Relaxed structures: ZrRh8Sb2

Films of ZrRh8Sb2 with (001) faces were cut to different thicknesses. Each has the bulk's composition, and bare surfaces. Indices refer to the conventional cell of the ordered crystal (Immm). The in-plane lattice was held at the bulk's, and all atoms relaxed.

ZrRh8Sb2 (Immm), relaxed in PBEsol:
{"group": "Immm", "cell": {"a": 4.001, "b": 7.146, "c": 12.135}, "sites": [["Rh", "4h", 0, 0.2257, 0.5], ["Rh", "4j", 0, 0.5, 0.3475], ["Rh", "8l", 0, 0.2601, 0.1683], ["Sb", "4i", 0, 0, 0.3276], ["Zr", "2a", 0, 0, 0]]}

The (001) surface of ZrRh8Sb2 (Immm), 6.1 Å film, relaxed in r2SCAN:
11
Lattice="7.1686 0 0 0 4.0278 0 0 0 17.1727" pbc="T T F"
Sb 0 0 6.413
Rh 1.662 2.014 6.684
Rh 5.506 2.014 6.684
Rh 3.584 0 6.769
Rh 1.534 0 8.586
Rh 5.635 0 8.586
Zr 3.584 2.014 8.586
Rh 3.584 0 10.404
Rh 1.662 2.014 10.488
Rh 5.506 2.014 10.488
Sb 0 0 10.76

The (001) surface of ZrRh8Sb2 (Immm), 6.1 Å film, relaxed in PBEsol:
11
Lattice="7.1475 0 0 0 4.0008 0 0 0 17.1727" pbc="T T F"
Sb 0 0 6.423
Rh 1.667 2 6.697
Rh 5.481 2 6.697
Rh 3.574 0 6.777
Rh 1.536 0 8.586
Rh 5.612 0 8.586
Zr 3.574 2 8.586
Rh 3.574 0 10.396
Rh 1.667 2 10.476
Rh 5.481 2 10.476
Sb 0 0 10.75

The (001) surface of ZrRh8Sb2 (Immm), 12.1 Å film, relaxed in r2SCAN:
22
Lattice="7.1686 0 0 0 4.0278 0 0 0 23.241" pbc="T T F"
Sb 0 0 6.411
Rh 3.584 0 6.732
Rh 1.64 2.014 6.654
Rh 5.528 2.014 6.654
Zr 3.584 2.014 8.506
Rh 1.596 0 8.582
Rh 5.572 0 8.582
Rh 3.584 0 10.432
Rh 1.745 2.014 10.632
Rh 5.423 2.014 10.632
Sb 0 0 10.672
Rh 1.839 0 12.609
Rh 5.329 0 12.609
Sb 3.584 2.014 12.569
Rh 0 2.014 12.809
Zr 0 0 14.735
Rh 1.988 2.014 14.659
Rh 5.181 2.014 14.659
Rh 0 2.014 16.509
Rh 1.944 0 16.587
Rh 5.225 0 16.587
Sb 3.584 2.014 16.83

The (001) surface of ZrRh8Sb2 (Immm), 12.1 Å film, relaxed in PBEsol:
22
Lattice="7.1475 0 0 0 4.0008 0 0 0 23.241" pbc="T T F"
Sb 0 0 6.443
Rh 1.643 2 6.691
Rh 5.505 2 6.691
Rh 3.574 0 6.765
Zr 3.574 2 8.534
Rh 1.601 0 8.603
Rh 5.546 0 8.603
Rh 3.574 0 10.45
Rh 1.742 2 10.638
Rh 5.405 2 10.638
Sb 0 0 10.673
Rh 1.831 0 12.603
Rh 5.316 0 12.603
Sb 3.574 2 12.568
Rh 0 2 12.791
Rh 1.972 2 14.638
Rh 5.175 2 14.638
Zr 0 0 14.707
Rh 1.931 0 16.55
Rh 5.217 0 16.55
Rh 0 2 16.476
Sb 3.574 2 16.798

The (001) surface of ZrRh8Sb2 (Immm), 18.2 Å film, relaxed in r2SCAN:
33
Lattice="7.1686 0 0 0 4.0278 0 0 0 29.3092" pbc="T T F"
Sb 0 0 6.388
Rh 1.638 2.014 6.633
Rh 5.531 2.014 6.633
Rh 3.584 0 6.713
Zr 3.584 2.014 8.479
Rh 1.588 0 8.561
Rh 5.581 0 8.561
Rh 3.584 0 10.396
Rh 1.749 2.014 10.604
Rh 5.42 2.014 10.604
Sb 0 0 10.667
Rh 1.868 0 12.584
Rh 5.301 0 12.584
Sb 3.584 2.014 12.566
Rh 0 2.014 12.784
Zr 0 0 14.655
Rh 1.96 2.014 14.655
Rh 5.209 2.014 14.655
Rh 0 2.014 16.526
Rh 1.868 0 16.725
Rh 5.301 0 16.725
Sb 3.584 2.014 16.743
Sb 0 0 18.642
Rh 1.749 2.014 18.706
Rh 5.42 2.014 18.706
Rh 3.584 0 18.913
Rh 1.588 0 20.748
Rh 5.581 0 20.748
Zr 3.584 2.014 20.83
Rh 3.584 0 22.596
Rh 1.638 2.014 22.676
Rh 5.531 2.014 22.676
Sb 0 0 22.922

The (001) surface of ZrRh8Sb2 (Immm), 18.2 Å film, relaxed in PBEsol:
33
Lattice="7.1475 0 0 0 4.0008 0 0 0 29.3092" pbc="T T F"
Sb 0 0 6.443
Rh 1.64 2 6.694
Rh 5.507 2 6.694
Rh 3.574 0 6.769
Zr 3.574 2 8.53
Rh 1.593 0 8.607
Rh 5.555 0 8.607
Rh 3.574 0 10.437
Rh 1.748 2 10.633
Rh 5.399 2 10.633
Sb 0 0 10.693
Rh 1.86 0 12.603
Rh 5.287 0 12.603
Sb 3.574 2 12.588
Rh 0 2 12.787
Zr 0 0 14.655
Rh 1.941 2 14.655
Rh 5.207 2 14.655
Rh 0 2 16.522
Rh 1.86 0 16.706
Rh 5.287 0 16.706
Sb 3.574 2 16.721
Sb 0 0 18.617
Rh 1.748 2 18.676
Rh 5.399 2 18.676
Rh 3.574 0 18.873
Rh 1.593 0 20.703
Rh 5.555 0 20.703
Zr 3.574 2 20.779
Rh 3.574 0 22.54
Rh 1.64 2 22.616
Rh 5.507 2 22.616
Sb 0 0 22.866
